Relaxed structures: BiSbSeTe2

In BiSbSeTe2, every Bi atom was replaced by Ga, As or In. Each began in the structure of BiSbSeTe2, and the atoms and the lattice relaxed within its symmetry.

InSbSeTe2 (C2), held on the lattice of BiSbSeTe2, relaxed in PBEsol (VASP):
{"group": "C2", "cell": {"a": 10.854, "b": 7.811, "c": 7.471, "beta": 105.82}, "sites": [["In", "4c", 0.1916, 0.3196, 0.4742], ["Sb", "4c", 0.1727, 0.647, 0.9554], ["Se", "4c", 0.1758, 0.0425, 0.7132], ["Te", "2a", 0, 0.386, 0], ["Te", "2b", 0, 0.5637, 0.5], ["Te", "4c", 0.1387, 0.0161, 0.2176]]}
